Relaxed structures: WRuCu2Al6

In WRuCu2Al6, one Cu atom in 6 (14-fold site) was replaced by Fe, Ni or Au. All runs used one cell of 30 atoms, in which the atoms and the lattice relaxed.

WRuCu2Al6 (C2), relaxed in r2SCAN:
{"group": "C2", "cell": {"a": 4.277, "b": 15.161, "c": 4.314, "beta": 90.15}, "sites": [["Al", "2a", 0, 0.1941, 0], ["Al", "2a", 0, 0.8115, 0], ["Al", "2a", 0, 0.9983, 0], ["Al", "2b", 0, 0.3044, 0.5], ["Al", "2b", 0, 0.4964, 0.5], ["Al", "2b", 0, 0.6989, 0.5], ["Cu", "2a", 0, 0.393, 0], ["Cu", "2a", 0, 0.6038, 0], ["Ru", "2b", 0, 0.8992, 0.5], ["W", "2b", 0, 0.1004, 0.5]]}

WRuCu2Al6 (C2), relaxed in PBEsol:
{"group": "C2", "cell": {"a": 4.277, "b": 15.14, "c": 4.311, "beta": 90.2}, "sites": [["Al", "2a", 0, 0.194, 0], ["Al", "2a", 0, 0.8117, 0], ["Al", "2a", 0, 0.9982, 0], ["Al", "2b", 0, 0.3048, 0.5], ["Al", "2b", 0, 0.4963, 0.5], ["Al", "2b", 0, 0.6985, 0.5], ["Cu", "2a", 0, 0.3925, 0], ["Cu", "2a", 0, 0.604, 0], ["Ru", "2b", 0, 0.8999, 0.5], ["W", "2b", 0, 0.1002, 0.5]]}

WRuCu2Al6 (C2), relaxed in HSE06:
{"group": "C2", "cell": {"a": 4.287, "b": 15.154, "c": 4.336, "beta": 90.23}, "sites": [["Al", "2a", 0, 0.1933, 0], ["Al", "2a", 0, 0.8123, 0], ["Al", "2a", 0, 0.9987, 0], ["Al", "2b", 0, 0.3045, 0.5], ["Al", "2b", 0, 0.4962, 0.5], ["Al", "2b", 0, 0.6989, 0.5], ["Cu", "2a", 0, 0.3924, 0], ["Cu", "2a", 0, 0.6044, 0], ["Ru", "2b", 0, 0.8989, 0.5], ["W", "2b", 0, 0.1003, 0.5]]}

WRuCu2Al6 (C2), relaxed in HSEsol:
{"group": "C2", "cell": {"a": 4.254, "b": 15.091, "c": 4.304, "beta": 90.17}, "sites": [["Al", "2a", 0, 0.1932, 0], ["Al", "2a", 0, 0.8124, 0], ["Al", "2a", 0, 0.9987, 0], ["Al", "2b", 0, 0.3048, 0.5], ["Al", "2b", 0, 0.4963, 0.5], ["Al", "2b", 0, 0.6985, 0.5], ["Cu", "2a", 0, 0.3927, 0], ["Cu", "2a", 0, 0.6041, 0], ["Ru", "2b", 0, 0.8991, 0.5], ["W", "2b", 0, 0.1002, 0.5]]}

Fe substituting for Cu (14-fold site) in WRuCu2Al6 (C2), 1 in 6, relaxed in r2SCAN:
30
Lattice="-4.3616 -4.2893 0 4.3277 -2.1104 7.521 -4.3277 2.1104 7.521" pbc="T T T"
Al 0 0 0.068
Al -2.181 -2.145 0.215
Al -2.181 -2.145 3.013
Al 0 0 2.963
Al -2.224 -4.325 4.64
Al -2.138 0.036 4.64
Al -4.354 -2.161 4.666
Al -0.008 -2.128 4.666
Fe 0 0 5.874
Cu -0.041 -4.276 5.994
W 2.202 -2.296 5.996
W -6.564 -1.993 5.996
Cu -4.321 -0.014 5.994
W -2.181 -2.145 6.058
Al -2.292 -4.351 7.462
Al -4.395 -2.233 7.479
Al 0.034 -2.057 7.479
Al -2.07 0.062 7.462
Ru -2.181 -2.145 9.006
Cu 0 0 9.018
Cu -0.039 -4.299 9.149
Ru -6.558 -2.182 9.08
Ru 2.197 -2.107 9.08
Cu -4.322 0.01 9.149
Al -4.388 -2.146 10.311
Al 0.026 -2.144 10.311
Al -2.194 -4.278 10.425
Al -2.168 -0.012 10.425
Al -2.181 -2.145 11.87
Al 0 0 12.096

Fe substituting for Cu (14-fold site) in WRuCu2Al6 (C2), 1 in 6, relaxed in PBEsol:
30
Lattice="-4.3514 -4.2906 0 4.3254 -2.119 7.4982 -4.3254 2.119 7.4982" pbc="T T T"
Al 0 0 0.064
Al -2.176 -2.145 0.191
Al -2.176 -2.145 2.986
Al 0 0 2.967
Al -2.198 -4.32 4.624
Al -2.154 0.03 4.624
Al -4.343 -2.145 4.652
Al -0.008 -2.146 4.652
Fe 0 0 5.827
Cu -0.021 -4.283 5.983
W 2.202 -2.278 5.98
W -6.553 -2.013 5.98
Cu -4.331 -0.007 5.983
W -2.176 -2.145 6.051
Al -2.286 -4.349 7.451
Al -4.389 -2.238 7.463
Al 0.037 -2.053 7.463
Al -2.066 0.058 7.451
Ru -6.555 -2.175 9.042
Ru -2.176 -2.145 8.969
Ru 2.203 -2.116 9.042
Cu 0 0 9.023
Cu -0.036 -4.317 9.117
Cu -4.315 0.026 9.117
Al 0.026 -2.156 10.274
Al -4.378 -2.134 10.274
Al -2.184 -4.281 10.393
Al -2.168 -0.009 10.393
Al -2.176 -2.145 11.859
Al 0 0 12.057

Fe substituting for Cu (14-fold site) in WRuCu2Al6 (C2), 1 in 6, relaxed in HSE06:
30
Lattice="-4.4022 -4.2835 0 4.34 -2.0791 7.579 -4.34 2.0791 7.579" pbc="T T T"
Al 0 0 0.059
Al -2.201 -2.142 0.269
Al 0 0 2.935
Al -2.201 -2.142 3.072
Al -2.309 -4.338 4.706
Al -4.387 -2.205 4.713
Al -0.015 -2.078 4.713
Al -2.093 0.054 4.706
Cu -0.08 -4.239 6.022
Cu -4.323 -0.044 6.022
Fe 0 0 5.992
W 2.186 -2.328 6.055
W -2.201 -2.142 6.07
W -6.589 -1.955 6.055
Al -2.336 -4.336 7.502
Al -4.408 -2.238 7.525
Al 0.006 -2.046 7.525
Al -2.066 0.053 7.502
Cu 0 0 9.002
Ru -2.201 -2.142 9.097
Cu -0.055 -4.253 9.241
Ru -6.601 -2.206 9.151
Ru 2.199 -2.078 9.151
Cu -4.348 -0.031 9.241
Al -4.435 -2.181 10.377
Al 0.033 -2.102 10.377
Al -2.228 -4.267 10.489
Al -2.174 -0.016 10.489
Al -2.201 -2.142 11.911
Al 0 0 12.24

Fe substituting for Cu (14-fold site) in WRuCu2Al6 (C2), 1 in 6, relaxed in HSEsol:
30
Lattice="-4.3694 -4.2526 0 4.3019 -2.0582 7.5619 -4.3019 2.0582 7.5619" pbc="T T T"
Al 0 0 0.046
Al -2.185 -2.126 0.272
Al 0 0 2.916
Al -2.185 -2.126 3.055
Al -2.3 -4.309 4.705
Al -4.349 -2.198 4.699
Al -0.02 -2.055 4.699
Al -2.07 0.056 4.705
Cu -0.086 -4.202 6.015
W 2.154 -2.32 6.049
W -2.185 -2.126 6.048
W -6.524 -1.933 6.049
Cu -4.283 -0.051 6.015
Fe 0 0 5.989
Al -2.321 -4.297 7.485
Al -4.359 -2.221 7.515
Al -0.01 -2.032 7.515
Al -2.048 0.044 7.485
Cu 0 0 8.969
Ru -6.55 -2.195 9.12
Ru -2.185 -2.126 9.084
Ru 2.181 -2.058 9.12
Cu -0.065 -4.214 9.216
Cu -4.304 -0.039 9.216
Al -4.405 -2.174 10.355
Al 0.036 -2.078 10.355
Al -2.221 -4.236 10.46
Al -2.149 -0.016 10.46
Al -2.185 -2.126 11.887
Al 0 0 12.229

Ni substituting for Cu (14-fold site) in WRuCu2Al6 (C2), 1 in 6, relaxed in r2SCAN:
30
Lattice="-4.3188 -4.2753 0 4.3056 -2.1242 7.5734 -4.3056 2.1242 7.5734" pbc="T T T"
Al 0 0 0.04
Al -2.159 -2.138 0.105
Al 0 0 2.878
Al -2.159 -2.138 2.989
Al -2.193 -4.284 4.618
Al -2.126 0.009 4.618
Al -4.316 -2.166 4.674
Al -0.003 -2.109 4.674
Cu -0.012 -4.268 6.012
Cu -4.307 -0.007 6.012
Ni 0 0 5.979
W 2.173 -2.182 6.05
W -6.492 -2.093 6.05
W -2.159 -2.138 6.067
Al -2.227 -4.291 7.581
Al -4.326 -2.199 7.57
Al 0.008 -2.076 7.57
Al -2.092 0.016 7.581
Ru -6.482 -2.147 9.109
Ru -2.159 -2.138 9.097
Ru 2.163 -2.128 9.109
Cu -0.014 -4.272 9.17
Cu -4.304 -0.004 9.17
Cu 0 0 9.191
Al 0.013 -2.152 10.422
Al -4.332 -2.124 10.422
Al -2.149 -4.277 10.522
Al -2.169 0.001 10.522
Al -2.159 -2.138 12.074
Al 0 0 12.178

Ni substituting for Cu (14-fold site) in WRuCu2Al6 (C2), 1 in 6, relaxed in PBEsol:
30
Lattice="-4.3181 -4.2761 0 4.3043 -2.124 7.5586 -4.3043 2.124 7.5586" pbc="T T T"
Al 0 0 0.036
Al -2.159 -2.138 0.09
Al 0 0 2.862
Al -2.159 -2.138 2.972
Al -2.195 -4.281 4.608
Al -2.123 0.005 4.608
Al -4.314 -2.168 4.664
Al -0.004 -2.108 4.664
Cu -0.011 -4.267 5.996
W 2.17 -2.17 6.043
W -6.488 -2.106 6.043
Cu -4.307 -0.009 5.996
Ni 0 0 5.968
W -2.159 -2.138 6.058
Al -2.226 -4.286 7.577
Al -4.323 -2.199 7.561
Al 0.005 -2.077 7.561
Al -2.092 0.009 7.577
Ru -6.479 -2.147 9.078
Ru -2.159 -2.138 9.073
Ru 2.161 -2.129 9.078
Cu -0.015 -4.271 9.153
Cu -4.303 -0.005 9.153
Cu 0 0 9.188
Al 0.012 -2.154 10.402
Al -4.33 -2.122 10.402
Al -2.149 -4.278 10.5
Al -2.169 0.001 10.5
Al -2.159 -2.138 12.069
Al 0 0 12.16

Ni substituting for Cu (14-fold site) in WRuCu2Al6 (C2), 1 in 6, relaxed in HSE06:
30
Lattice="-4.3361 -4.2692 0 4.3224 -2.1209 7.6046 -4.3224 2.1209 7.6046" pbc="T T T"
Al 0 0 0.032
Al -2.168 -2.135 0.142
Al 0 0 2.87
Al -2.168 -2.135 3.009
Al -2.222 -4.286 4.663
Al -4.328 -2.177 4.707
Al -0.008 -2.092 4.707
Al -2.114 0.017 4.663
Cu -0.015 -4.26 6.021
Cu -4.321 -0.009 6.021
Ni 0 0 6.022
W 2.175 -2.206 6.075
W -6.511 -2.063 6.075
W -2.168 -2.135 6.101
Al -2.233 -4.296 7.6
Al -4.343 -2.193 7.593
Al 0.007 -2.077 7.593
Al -2.103 0.027 7.6
Ru -6.509 -2.149 9.146
Ru -2.168 -2.135 9.141
Ru 2.173 -2.12 9.146
Cu -0.012 -4.264 9.222
Cu -4.324 -0.005 9.222
Cu 0 0 9.215
Al -4.361 -2.128 10.453
Al 0.025 -2.141 10.453
Al -2.16 -4.274 10.554
Al -2.176 0.005 10.554
Al -2.168 -2.135 12.085
Al 0 0 12.246

Ni substituting for Cu (14-fold site) in WRuCu2Al6 (C2), 1 in 6, relaxed in HSEsol:
30
Lattice="-4.3126 -4.2271 0 4.2943 -2.0952 7.5871 -4.2943 2.0952 7.5871" pbc="T T T"
Al 0 0 0.036
Al -2.156 -2.114 0.179
Al 0 0 2.871
Al -2.156 -2.114 3.012
Al -2.211 -4.257 4.669
Al -4.304 -2.149 4.695
Al -0.008 -2.078 4.695
Al -2.102 0.03 4.669
Cu -0.024 -4.22 6.016
Cu -4.288 -0.007 6.016
Ni 0 0 6.012
W 2.158 -2.222 6.066
W -2.156 -2.114 6.081
W -6.47 -2.005 6.066
Al -2.216 -4.26 7.573
Al -4.315 -2.161 7.578
Al 0.002 -2.066 7.578
Al -2.096 0.033 7.573
Ru -6.476 -2.135 9.123
Ru -2.156 -2.114 9.115
Ru 2.163 -2.092 9.123
Cu -0.017 -4.218 9.215
Cu -4.296 -0.009 9.215
Cu 0 0 9.153
Al -4.343 -2.123 10.418
Al 0.031 -2.105 10.418
Al -2.159 -4.231 10.512
Al -2.154 0.004 10.512
Al -2.156 -2.114 12.025
Al 0 0 12.228

Au substituting for Cu (14-fold site) in WRuCu2Al6 (C2), 1 in 6, relaxed in r2SCAN:
30
Lattice="-4.3475 -4.314 0 4.3453 -2.1548 7.5418 -4.3453 2.1548 7.5418" pbc="T T T"
Al -2.174 -2.157 0.104
Al 0 0 0.059
Al 0 0 2.888
Al -2.174 -2.157 2.989
Al -2.058 -4.332 4.524
Al -2.289 0.018 4.524
Al 0.014 -2.276 4.588
Al -4.362 -2.038 4.588
Au 0 0 5.923
Cu 0.027 -4.341 6.009
W -2.174 -2.157 6.009
W 2.188 -2.186 6.026
W -6.536 -2.128 6.026
Cu -4.375 0.027 6.009
Al -2.108 -4.329 7.592
Al 0.014 -2.224 7.563
Al -4.362 -2.09 7.563
Al -2.239 0.015 7.592
Ru -2.174 -2.157 9.033
Ru -6.523 -2.165 9.087
Ru 2.175 -2.149 9.087
Cu 0 0 9.05
Cu 0.006 -4.322 9.231
Cu -4.354 0.008 9.231
Al -4.324 -2.206 10.339
Al -0.023 -2.108 10.339
Al -2.194 -4.305 10.483
Al -2.153 -0.009 10.483
Al -2.174 -2.157 12.063
Al 0 0 12.163

Au substituting for Cu (14-fold site) in WRuCu2Al6 (C2), 1 in 6, relaxed in PBEsol:
30
Lattice="-4.3441 -4.3129 0 4.3411 -2.1534 7.532 -4.3411 2.1534 7.532" pbc="T T T"
Al -2.172 -2.156 0.103
Al 0 0 0.06
Al 0 0 2.883
Al -2.172 -2.156 2.979
Al -2.055 -4.331 4.52
Al -2.289 0.018 4.52
Al 0.015 -2.277 4.579
Al -4.359 -2.036 4.579
Au 0 0 5.908
Cu 0.029 -4.34 6.004
W -2.172 -2.156 6.002
W 2.182 -2.18 6.024
W -6.526 -2.133 6.024
Cu -4.373 0.027 6.004
Al -2.109 -4.324 7.586
Al 0.011 -2.221 7.556
Al -4.355 -2.092 7.556
Al -2.235 0.011 7.586
Ru -2.172 -2.156 9.014
Cu 0 0 9.035
Ru -6.518 -2.165 9.065
Ru 2.174 -2.148 9.065
Cu 0.003 -4.319 9.226
Cu -4.347 0.006 9.226
Al -4.32 -2.209 10.323
Al -0.024 -2.104 10.323
Al -2.197 -4.303 10.465
Al -2.147 -0.01 10.465
Al -2.172 -2.156 12.06
Al 0 0 12.156

Au substituting for Cu (14-fold site) in WRuCu2Al6 (C2), 1 in 6, relaxed in HSE06:
30
Lattice="-4.3623 -4.3222 0 4.358 -2.1567 7.5487 -4.358 2.1567 7.5487" pbc="T T T"
Al -2.181 -2.161 0.103
Al 0 0 0.051
Al 0 0 2.875
Al -2.181 -2.161 2.982
Al -2.068 -4.335 4.525
Al -2.294 0.013 4.525
Al 0.009 -2.276 4.604
Al -4.371 -2.046 4.604
Au 0 0 5.909
Cu 0.021 -4.345 6.009
W -2.181 -2.161 6.022
W 2.19 -2.182 6.03
W -6.552 -2.14 6.03
Cu -4.383 0.023 6.009
Al -2.138 -4.335 7.602
Al 0.013 -2.207 7.566
Al -4.375 -2.115 7.566
Al -2.224 0.012 7.602
Ru -2.181 -2.161 9.049
Ru -6.543 -2.174 9.097
Ru 2.18 -2.148 9.097
Cu 0 0 9.081
Cu 0.002 -4.331 9.239
Cu -4.364 0.009 9.239
Al -4.338 -2.201 10.343
Al -0.024 -2.121 10.343
Al -2.195 -4.311 10.496
Al -2.167 -0.011 10.496
Al -2.181 -2.161 12.083
Al 0 0 12.185

Au substituting for Cu (14-fold site) in WRuCu2Al6 (C2), 1 in 6, relaxed in HSEsol:
30
Lattice="-4.3336 -4.2925 0 4.3285 -2.1411 7.5082 -4.3285 2.1411 7.5082" pbc="T T T"
Al -2.167 -2.146 0.104
Al 0 0 0.053
Al 0 0 2.861
Al -2.167 -2.146 2.966
Al -2.055 -4.308 4.509
Al -2.279 0.015 4.509
Al 0.01 -2.261 4.582
Al -4.344 -2.032 4.582
Au 0 0 5.887
Cu 0.022 -4.316 5.979
W 2.176 -2.171 6.001
W -6.51 -2.122 6.001
W -2.167 -2.146 5.989
Cu -4.355 0.024 5.979
Al 0.012 -2.197 7.525
Al -4.346 -2.095 7.525
Al -2.119 -4.306 7.558
Al -2.215 0.013 7.558
Ru -6.5 -2.158 9.046
Ru -2.167 -2.146 8.996
Ru 2.166 -2.134 9.046
Cu 0 0 9.02
Cu 0.003 -4.3 9.189
Cu -4.336 0.008 9.189
Al -4.31 -2.189 10.285
Al -0.024 -2.103 10.285
Al -2.183 -4.282 10.433
Al -2.151 -0.011 10.433
Al -2.167 -2.146 12.019
Al 0 0 12.121
